Crystal record: CaRuCuSi2 (C2)

This crystal was modelled from CaRuCuSi2 (I-4m2) by rearranging the Cu and Ru atoms into a pattern of space group C2.

Our DFT code relaxed the cell in r2SCAN, with our DFT code's soft PAW datasets, plane waves to 500 eV, Gaussian smearing of 0.1 eV. That geometry also served for the hybrid HSE06 (our DFT code) and the hybrid HISS (our DFT code). A copy was also relaxed with the machine-learned potential MACE-MPA-0.

Computing times, on virtual CPUs of a shared AMD EPYC server
Method | k-points | One run
r2SCAN (our DFT code) | 7×7×7 | 3.4 min on 2 CPUs
r2SCAN (VASP) | 7×7×7 | not given
r2SCAN+SOC (our DFT code) | 7×7×7 | 2.9 min on 6 CPUs
HSE06 (our DFT code) | 7×7×7 | 1.8 min on 16 CPUs
HISS (our DFT code) | 7×7×7 | 2.1 min on 16 CPUs
MACE-MPA-0 | n/a | under 1 s on 1 CPU
One run is the wall time to compute the 15-atom cell from scratch, at fixed geometry with those k-points, plus any analysis of its bands, orbitals and charges, which differs between methods.

HSE06 tends to make a metal's bands too wide and its moments too large, so a GGA is often nearer to measurement. HISS tends to make a metal's bands too wide and its moments too large, so a GGA is often nearer to measurement. HISS is a doubly range-separated hybrid on PBE, with exact exchange only at middle range. The density of states is a broadened average over interpolated bands, and can be 20% or more from the value at the Fermi level itself.

data_CaRuCuSi2
_symmetry_space_group_name_H-M 'C2'
_symmetry_Int_Tables_number 5
_cell_length_a 5.828
_cell_length_b 17.066
_cell_length_c 5.762
_cell_angle_alpha 90
_cell_angle_beta 120.35
_cell_angle_gamma 90
loop_
_atom_site_label
_atom_site_fract_x
_atom_site_fract_y
_atom_site_fract_z
Si1 0.1255 0.4979 0.2524
Si2 0.1261 0.1673 0.2447
Si3 0.1236 0.835 0.2585
Ca1 0 0.0008 0
Ca2 0 0.6659 0
Ca3 0 0.3333 0
Cu1 0 0.5839 0.5
Cu2 0 0.2498 0.5
Ru1 0 0.918 0.5
Cu3 0 0.0835 0.5
Ru2 0 0.7471 0.5
Ru3 0 0.4174 0.5

At 0 K, MACE-MPA-0 finds no imaginary vibration in a supercell of 60 atoms.

Formation energy (eV/atom): r2SCAN gives −0.586, MACE-MPA-0 gives −0.549
Volume per atom (Å³): r2SCAN gives 16.49, MACE-MPA-0 gives 16.88
Bulk modulus (GPa): MACE-MPA-0 gives 97
Density of states within 0.4 eV of E_F (states/eV per atom): r2SCAN gives 0.44, HSE06 gives 0.35, HISS gives 0.33

It has no band gap in r2SCAN. It has none in HSE06 or HISS either.